Relaxed structures: Al4N3P

In Al4N3P, every P atom was replaced by As or Sb. Each began in the structure of Al4N3P, and the atoms and the lattice relaxed within its symmetry.

Al4N3P (Cm), relaxed in SOGGA11 (VASP):
{"group": "Cm", "cell": {"a": 11.979, "b": 3.291, "c": 5.669, "beta": 116.6}, "sites": [["Al", "2a", 0.024, 0, 0.3496], ["Al", "2a", 0.2255, 0, 0.8622], ["Al", "2a", 0.251, 0.5, 0.4492], ["Al", "2a", 0.4956, 0, 0.8377], ["N", "2a", 0.0489, 0, 0.7175], ["N", "2a", 0.0728, 0.5, 0.2428], ["N", "2a", 0.3068, 0, 0.6431], ["P", "2a", 0.3154, 0.5, 0.1379]]}

Al4N3P (Cm), relaxed in r2SCAN+D3(BJ) (our DFT code):
{"group": "Cm", "cell": {"a": 12.025, "b": 3.281, "c": 5.683, "beta": 117.24}, "sites": [["Al", "2a", 0.0219, 0, 0.3477], ["Al", "2a", 0.2275, 0, 0.863], ["Al", "2a", 0.2498, 0.5, 0.4481], ["Al", "2a", 0.4972, 0, 0.8361], ["N", "2a", 0.0505, 0, 0.7177], ["N", "2a", 0.0713, 0.5, 0.2417], ["N", "2a", 0.3079, 0, 0.6447], ["P", "2a", 0.314, 0.5, 0.1411]]}

Al4N3P (Cm), relaxed in LDA (CP2K):
{"group": "Cm", "cell": {"a": 11.972, "b": 3.263, "c": 5.651, "beta": 117.21}, "sites": [["Al", "2a", 0.0216, 0, 0.3474], ["Al", "2a", 0.2273, 0, 0.8627], ["Al", "2a", 0.2498, 0.5, 0.4486], ["Al", "2a", 0.4975, 0, 0.8363], ["N", "2a", 0.0505, 0, 0.7172], ["N", "2a", 0.0715, 0.5, 0.2421], ["N", "2a", 0.308, 0, 0.645], ["P", "2a", 0.3137, 0.5, 0.1407]]}

Al4N3As (Cm), relaxed in SOGGA11 (VASP):
{"group": "Cm", "cell": {"a": 12.029, "b": 3.328, "c": 5.711, "beta": 115.3}, "sites": [["Al", "2a", 0.0293, 0, 0.3551], ["Al", "2a", 0.2203, 0, 0.8533], ["Al", "2a", 0.2515, 0.5, 0.4529], ["Al", "2a", 0.4928, 0, 0.8389], ["As", "2a", 0.3187, 0.5, 0.1336], ["N", "2a", 0.0468, 0, 0.7181], ["N", "2a", 0.0761, 0.5, 0.2495], ["N", "2a", 0.3045, 0, 0.6386]]}

Al4N3As (Cm), relaxed in HSE06 (our DFT code):
{"group": "Cm", "cell": {"a": 12.145, "b": 3.327, "c": 5.748, "beta": 116.73}, "sites": [["Al", "2a", 0.0039, 0.5, 0.1654], ["Al", "2a", 0.2501, 0, 0.5468], ["Al", "2a", 0.2763, 0.5, 0.1447], ["Al", "2a", 0.4742, 0.5, 0.6499], ["As", "2a", 0.1846, 0, 0.8601], ["N", "2a", 0.1935, 0.5, 0.3568], ["N", "2a", 0.4263, 0, 0.7529], ["N", "2a", 0.451, 0.5, 0.2833]]}

Al4N3As (Cm), relaxed in LDA (CP2K):
{"group": "Cm", "cell": {"a": 12.091, "b": 3.29, "c": 5.711, "beta": 116.74}, "sites": [["Al", "2a", 0.0255, 0, 0.3497], ["Al", "2a", 0.2232, 0, 0.8538], ["Al", "2a", 0.2497, 0.5, 0.4539], ["Al", "2a", 0.4964, 0, 0.8353], ["As", "2a", 0.3153, 0.5, 0.1411], ["N", "2a", 0.049, 0, 0.7156], ["N", "2a", 0.0738, 0.5, 0.2462], ["N", "2a", 0.3071, 0, 0.6443]]}

Al4N3Sb (Cm), unstable to distortion according to a learned potential, relaxed in SOGGA11 (VASP):
{"group": "Cm", "cell": {"a": 11.618, "b": 3.215, "c": 6.442, "beta": 100.26}, "sites": [["Al", "2a", 0.0462, 0, 0.4148], ["Al", "2a", 0.1963, 0, 0.8215], ["Al", "2a", 0.2597, 0.5, 0.4576], ["Al", "2a", 0.4546, 0, 0.7704], ["N", "2a", 0.0334, 0, 0.7127], ["N", "2a", 0.1037, 0.5, 0.3589], ["N", "2a", 0.299, 0, 0.6146], ["Sb", "2a", 0.347, 0.5, 0.0895]]}

Al4N3Sb (Cm), unstable to distortion according to a learned potential, relaxed in r2SCAN+D3(BJ) (our DFT code):
{"group": "Cm", "cell": {"a": 11.55, "b": 3.211, "c": 6.408, "beta": 100.53}, "sites": [["Al", "2a", 0.0439, 0, 0.4153], ["Al", "2a", 0.1993, 0, 0.8201], ["Al", "2a", 0.2593, 0.5, 0.4533], ["Al", "2a", 0.4551, 0, 0.7755], ["N", "2a", 0.0349, 0, 0.7172], ["N", "2a", 0.1017, 0.5, 0.3623], ["N", "2a", 0.3005, 0, 0.6094], ["Sb", "2a", 0.3453, 0.5, 0.087]]}

Al4N3Sb (Cm), unstable to distortion according to a learned potential, relaxed in HSE06 (our DFT code):
{"group": "Cm", "cell": {"a": 11.626, "b": 3.204, "c": 6.467, "beta": 100.41}, "sites": [["Al", "2a", 0.0443, 0, 0.4171], ["Al", "2a", 0.1984, 0, 0.8171], ["Al", "2a", 0.2596, 0.5, 0.4544], ["Al", "2a", 0.4546, 0, 0.7714], ["N", "2a", 0.0345, 0, 0.7162], ["N", "2a", 0.103, 0.5, 0.3667], ["N", "2a", 0.3007, 0, 0.6102], ["Sb", "2a", 0.3448, 0.5, 0.0868]]}

Al4N3Sb (Cm), unstable to distortion according to a learned potential, relaxed in LDA (CP2K):
{"group": "Cm", "cell": {"a": 11.518, "b": 3.193, "c": 6.348, "beta": 100.63}, "sites": [["Al", "2a", 0.0441, 0, 0.4155], ["Al", "2a", 0.1992, 0, 0.8205], ["Al", "2a", 0.2589, 0.5, 0.4531], ["Al", "2a", 0.4552, 0, 0.7772], ["N", "2a", 0.0348, 0, 0.7172], ["N", "2a", 0.1015, 0.5, 0.36], ["N", "2a", 0.3005, 0, 0.6097], ["Sb", "2a", 0.3459, 0.5, 0.0869]]}
